Relaxed structures: Cd3SeTe2

Films of Cd3SeTe2 with (11-20) faces were cut to different thicknesses. Each has the bulk's composition, and bare surfaces. Indices refer to the conventional cell of the ordered crystal (P3m1). On the cubic axes of the simpler crystal in which Se and Te aren't told apart, (11-20) is of the type {110}. The in-plane lattice was held at the bulk's, and all atoms relaxed.

Cd3SeTe2 (P3m1), relaxed in LDA (GPAW):
{"group": "P3m1", "cell": {"a": 4.429, "c": 10.825}, "sites": [["Cd", "1a", 0, 0, 0.013], ["Cd", "1b", "1/3", "2/3", 0.3208], ["Cd", "1c", "2/3", "1/3", 0.6661], ["Se", "1b", "1/3", "2/3", 0.0807], ["Te", "1a", 0, 0, 0.7575], ["Te", "1c", "2/3", "1/3", 0.4119]]}

The (11-20) surface of Cd3SeTe2 (P3m1), 4.5 Å film, relaxed in LDA (GPAW):
12
Lattice="10.8251 0 0 0 7.6706 0 0 0 15.2259" pbc="T T F"
Te 2.552 3.973 6.187
Te 6.213 6.629 6.162
Se 9.779 1.477 6.441
Cd 3.742 6.193 7.237
Cd 7.401 1.12 7.319
Cd 0.081 3.62 7.276
Cd 7.401 4.955 7.907
Cd 0.081 7.455 7.949
Cd 3.742 2.358 7.989
Se 9.779 5.312 8.785
Te 2.552 0.138 9.039
Te 6.213 2.794 9.064

The (11-20) surface of Cd3SeTe2 (P3m1), 6.7 Å film, relaxed in LDA (GPAW):
18
Lattice="10.8251 0 0 0 7.6706 0 0 0 17.4518" pbc="T T F"
Te 6.404 6.361 6.247
Te 2.622 3.811 6.259
Se 9.916 1.34 6.487
Cd 3.79 6.16 6.944
Cd 7.439 1.074 6.991
Cd 0.041 3.637 7.077
Te 2.568 0.151 8.726
Cd 10.606 0.186 8.726
Cd 3.394 2.814 8.726
Te 6.189 2.76 8.726
Se 9.797 5.316 8.726
Cd 7.155 5.374 8.726
Cd 0.041 3.637 10.375
Cd 7.439 1.074 10.461
Cd 3.79 6.16 10.508
Se 9.916 1.34 10.965
Te 2.622 3.811 11.193
Te 6.404 6.361 11.205

The (11-20) surface of Cd3SeTe2 (P3m1), 8.9 Å film, relaxed in LDA (GPAW):
24
Lattice="10.8251 0 0 0 7.6706 0 0 0 19.6777" pbc="T T F"
Te 2.597 3.833 6.191
Te 6.372 6.393 6.159
Se 9.928 1.345 6.508
Cd 3.812 6.108 7.041
Cd 7.477 1.006 7.104
Cd 0.097 3.592 7.238
Cd 3.51 2.691 8.506
Cd 7.225 5.268 8.509
Cd 10.652 0.085 8.635
Te 2.598 0.09 8.824
Te 6.266 2.691 8.84
Se 9.829 5.25 8.86
Se 9.829 1.414 10.818
Te 6.266 6.527 10.838
Te 2.598 3.926 10.853
Cd 10.652 3.921 11.042
Cd 7.225 1.433 11.168
Cd 3.51 6.526 11.172
Cd 0.097 7.427 12.439
Cd 3.812 2.273 12.636
Cd 7.477 4.842 12.574
Se 9.928 5.181 13.17
Te 6.372 2.557 13.519
Te 2.597 7.668 13.487
